Relaxed structures: SnSe2

Sheets with different numbers of (0001) layers were taken from layered SnSe2, stacked as in the bulk. Each sheet stands free in vacuum, and its atoms and in-plane lattice relaxed.

SnSe2 (P63mc), relaxed in PBE+D3(BJ) (GPAW):
{"group": "P6_3mc", "cell": {"a": 3.832, "c": 12.003}, "sites": [["Se", "2a", 0, 0, 0.492], ["Se", "2b", "1/3", "2/3", 0.2578], ["Sn", "2b", "1/3", "2/3", 0.6252]]}

A sheet of SnSe2 (P63mc), 1 layer, relaxed in PBE+D3(BJ) (GPAW):
3
Lattice="3.8194 0 0 -1.9097 3.3077 0 0 0 16.1974" pbc="T T F"
Se 0 0 6.501
Sn 1.91 1.103 8.1
Se 0 2.205 9.699

A sheet of SnSe2 (P63mc), 2 layers, relaxed in PBE+D3(BJ) (GPAW):
6
Lattice="3.8259 0 0 -1.9129 3.3133 0 0 0 22.1928" pbc="T T F"
Se 0 0 6.49
Sn 1.913 1.104 8.087
Se 0 2.209 9.685
Se 0 0 12.51
Sn 0 2.209 14.11
Se 1.913 1.104 15.704

A sheet of SnSe2 (P63mc), 3 layers, relaxed in PBE+D3(BJ) (GPAW):
9
Lattice="3.8266 0 0 -1.9133 3.314 0 0 0 28.1883" pbc="T T F"
Se 0 0 6.459
Sn 1.913 1.105 8.056
Se 0 2.209 9.655
Se 0 0 12.499
Sn 0 2.209 14.1
Se 1.913 1.105 15.695
Se 0 0 18.534
Sn 1.913 1.105 20.134
Se 0 2.209 21.728

A sheet of SnSe2 (P63mc), 5 layers, relaxed in PBE+D3(BJ) (GPAW):
15
Lattice="3.8271 0 0 -1.9136 3.3144 0 0 0 40.1792" pbc="T T F"
Se 0 0 6.432
Sn 1.914 1.105 8.029
Se 0 2.21 9.627
Se 0 0 12.456
Sn 0 2.21 14.057
Se 1.914 1.105 15.651
Se 0 0 18.495
Sn 1.914 1.105 20.095
Se 0 2.21 21.689
Se 0 0 24.529
Sn 0 2.21 26.129
Se 1.914 1.105 27.724
Se 0 0 30.552
Sn 1.914 1.105 32.153
Se 0 2.21 33.746
